Relaxed structures: Ba2TiNbO6

Hydrostatic pressure was applied to Ba2TiNbO6. The atoms and the lattice relaxed at each pressure.

Ba2TiNbO6 (P4/mmm), at 2.5 GPa, relaxed in PBEsol:
{"group": "P4/mmm", "cell": {"a": 4.01, "c": 8.003}, "sites": [["Ba", "2h", 0.5, 0.5, 0.2397], ["Nb", "1b", 0, 0, 0.5], ["O", "2e", 0, 0.5, 0.5], ["O", "2f", 0, 0.5, 0], ["O", "2g", 0, 0, 0.249], ["Ti", "1a", 0, 0, 0]]}

Ba2TiNbO6 (P4/mmm), at 5 GPa, relaxed in PBEsol:
{"group": "P4/mmm", "cell": {"a": 3.993, "c": 7.969}, "sites": [["Ba", "2h", 0.5, 0.5, 0.2399], ["Nb", "1b", 0, 0, 0.5], ["O", "2e", 0, 0.5, 0.5], ["O", "2f", 0, 0.5, 0], ["O", "2g", 0, 0, 0.2488], ["Ti", "1a", 0, 0, 0]]}

Ba2TiNbO6 (P4/mmm), at 7.5 GPa, relaxed in PBEsol:
{"group": "P4/mmm", "cell": {"a": 3.977, "c": 7.937}, "sites": [["Ba", "2h", 0.5, 0.5, 0.24], ["Nb", "1b", 0, 0, 0.5], ["O", "2e", 0, 0.5, 0.5], ["O", "2f", 0, 0.5, 0], ["O", "2g", 0, 0, 0.2485], ["Ti", "1a", 0, 0, 0]]}

Ba2TiNbO6 (P4/mmm), at 10 GPa, relaxed in PBEsol:
{"group": "P4/mmm", "cell": {"a": 3.962, "c": 7.906}, "sites": [["Ba", "2h", 0.5, 0.5, 0.2401], ["Nb", "1b", 0, 0, 0.5], ["O", "2e", 0, 0.5, 0.5], ["O", "2f", 0, 0.5, 0], ["O", "2g", 0, 0, 0.2483], ["Ti", "1a", 0, 0, 0]]}
